Crystal record: Ag5CuInSn (Pm)

This crystal was derived from Ag5CuSn2 (Pmm2; itself made from Ag3Sn by substitution) by making a 2 + 2 superlattice of Sn and In (100) planes (on the ordered crystal's own axes).

How was it computed?
VASP relaxed the cell in PBE, with PBE PAW potentials (Cu, Ag, In_d, Sn_d), a 500 eV cutoff, Gaussian smearing of 0.1 eV. A copy was also relaxed with the machine-learned potential PET-MAD-S 1.6.

Computing times, on virtual CPUs of a shared server
Method | k-points | One run
PBE (VASP) | 6×5×3 | 2.8 min on 12 CPUs
PET-MAD-S 1.6 | n/a | under 1 s on 1 CPU
One run is the wall time to compute the 16-atom cell from scratch, at fixed geometry with those k-points, plus any analysis of its bands, orbitals and charges, which differs between methods.

The density of states is a broadened average over interpolated bands, and can be 20% or more from the value at the Fermi level itself.

What does the calculation predict?
Property | Method and value
Formation energy (eV/atom) | PBE gives −0.001, PET-MAD-S 1.6 gives 0.025
Volume per atom (Å³) | PBE gives 18.46, PET-MAD-S 1.6 gives 17.83
Bulk modulus (GPa) | PET-MAD-S 1.6 gives 82
Density of states within 0.4 eV of E_F (states/eV per atom) | PBE gives 0.28

It has no band gap in PBE.

What is known of its stability?
At 0 K, PET-MAD-S 1.6 finds no imaginary vibration in a supercell of 64 atoms.

Where are the atoms?
data_Ag5CuInSn
_symmetry_space_group_name_H-M 'Pm'
_symmetry_Int_Tables_number 6
_cell_length_a 5.167
_cell_length_b 5.99
_cell_length_c 9.544
_cell_angle_alpha 90
_cell_angle_beta 90.07
_cell_angle_gamma 90
loop_
_atom_site_label
_atom_site_fract_x
_atom_site_fract_y
_atom_site_fract_z
Cu1 0.6728 0.5 0.9987
Cu2 0.6716 0.5 0.5005
Ag1 0.3227 0 0.7513
Ag2 0.3224 0 0.2493
Ag3 0.1614 0.2562 0.9992
Ag4 0.1588 0.258 0.5011
Ag5 0.834 0.2568 0.7512
Ag6 0.8361 0.2543 0.2486
In1 0.6659 0 0.9991
Sn1 0.6647 0 0.501
In2 0.3478 0.5 0.7507
Sn2 0.3514 0.5 0.2492